Orthorhombic SrMgSn2Se4 from first principles

This crystal was modelled from SrMgSn2Se4 (P2/m) by rearranging the Sr and Sn atoms into a pattern of space group Cmmm.

How was it computed?
We optimised the atoms and lattice with plane-wave r2SCAN in VASP, keeping the symmetry. For comparison we relaxed it with PBEsol (VASP) and LAK (VASP).

Computing times, on virtual CPUs of a shared AMD EPYC server
Method | k-points | One run
r2SCAN (VASP) | 4×4×6 | 3.9 min on 1 CPU
PBEsol (VASP) | 4×4×6 | 1.9 min on 1 CPU
r2SCAN-L (VASP) | 4×4×6 | 2.7 min on 2 CPUs
LAK (VASP) | 4×4×6 | 3.7 min on 2 CPUs
HSE06 (VASP) | 2×2×3 | 3.3 min on 2 CPUs
One run is the wall time to compute the 8-atom cell from scratch, at fixed geometry with those k-points, plus any analysis of its bands, orbitals and charges, which differs between methods.

A machine-learned potential finds that this structure, once disturbed, distorts and gains at least 8 meV per atom. Optical values are for the mean permittivity over polarisations, from direct transitions, broadened by 0.1 eV or more, and lack excitons, local fields and phonons. They have a k-mesh of their own, which can leave them a few per cent off. The onset of absorption is not the band gap. In tests on known crystals, it was typically 23% too low in PBEsol and 8% too low in r2SCAN. They have a k-mesh of their own (6×6×10), which can leave them a few per cent off.

Where are the atoms?
The crystal is orthorhombic (Cmmm). Its primitive cell in extended XYZ format, in Å:
8
Lattice="0 -5.9481 4.216 0 5.9481 4.216 -4.2123 0 0" pbc="T T T"
Mg -2.106 2.974 2.108
Se 0 2.974 4.026
Se 0 -2.974 4.406
Se -2.106 -0.144 6.324
Se -2.106 0.144 2.108
Sn 0 0 0
Sn 0 0 4.216
Sr -2.106 -2.974 2.108

Sr has 6 Se at 3.12 Å; Mg has 6 Se at 2.83 to 2.85 Å; Sn has 6 Se at 2.98 Å.

What is known of its stability?
At 0 K, PBEsol finds no imaginary vibration at the zone centre.

What does the calculation predict?
Property | r2SCAN | PBEsol | LAK
Band gap (eV) | 0.00 | 0.00 | 0.16
Formation energy (eV/atom) | −1.130 | −1.032 | −1.017
Volume per atom (Å³) | 26.41 | 25.68 | 27.70
Onset of strong absorption (10 per μm), in eV | n/a | n/a | 1.19
Reflectance at 589 nm (%) | 48.7 | 50.9 | 44.0
Refractive index at 589 nm | 3.90 | 3.44 | 3.97

It has no band gap in r2SCAN.